Computed properties of Ag2Cu7 (R-3)

The starting structure is a calculated one from the Open Quantum Materials Database.

Method
We optimised the atoms and lattice with plane-wave r2SCAN in our DFT code, keeping the symmetry. For comparison we relaxed it with PBEsol (our DFT code) and the machine-learned potential PET-OMat-S.

Computing times, on virtual CPUs of a shared AMD EPYC server
Method | k-points | One run
r2SCAN (our DFT code) | 9×9×9 | 1.9 min on 1 CPU
r2SCAN (VASP) | 9×9×9 | not given
PBEsol (our DFT code) | 9×9×9 | 82 s on 1 CPU
r2SCAN-L (VASP) | 9×9×9 | not given
r2SCAN (our DFT code, second run) | 9×9×9 | 88 s on 1 CPU
HSE06 (our DFT code) | 9×9×9 | 86 s on 16 CPUs
PET-OMat-S | n/a | under 1 s on 1 CPU
One run is the wall time to compute the 9-atom cell from scratch, at fixed geometry with those k-points, plus any analysis of its bands, orbitals and charges, which differs between methods.

The density of states is a broadened average over interpolated bands, and can be 20% or more from the value at the Fermi level itself.

Structure
data_Ag2Cu7
_symmetry_space_group_name_H-M 'R-3'
_symmetry_Int_Tables_number 148
_cell_length_a 4.584
_cell_length_b 4.584
_cell_length_c 19.074
_cell_angle_alpha 90
_cell_angle_beta 90
_cell_angle_gamma 120
loop_
_atom_site_label
_atom_site_fract_x
_atom_site_fract_y
_atom_site_fract_z
Cu1 0 0 0
Cu2 0.3429 0.0074 0.2186
Ag1 0 0 0.333

Properties
Formation energy (eV/atom): r2SCAN gives 0.102, PBEsol gives 0.089, PET-OMat-S gives 0.084
Volume per atom (Å³): r2SCAN gives 12.86, PBEsol gives 12.63, PET-OMat-S gives 13.24
Bulk modulus (GPa): PBEsol gives 152, PET-OMat-S gives 125
Density of states at E_F (states/eV per atom): r2SCAN gives 0.28, PBEsol gives 0.30
Shear modulus (GPa): PBEsol gives 47, PET-OMat-S gives 34
Debye temperature from elasticity (K): PBEsol gives 317, PET-OMat-S gives 273
Highest phonon at Γ (cm⁻¹): PBEsol gives 233, PET-OMat-S gives 218

It has no band gap in r2SCAN. It has none in HSE06 either.

Stability
At 0 K, PBEsol finds no imaginary vibration at the zone centre. In r2SCAN it is unstable against its elements.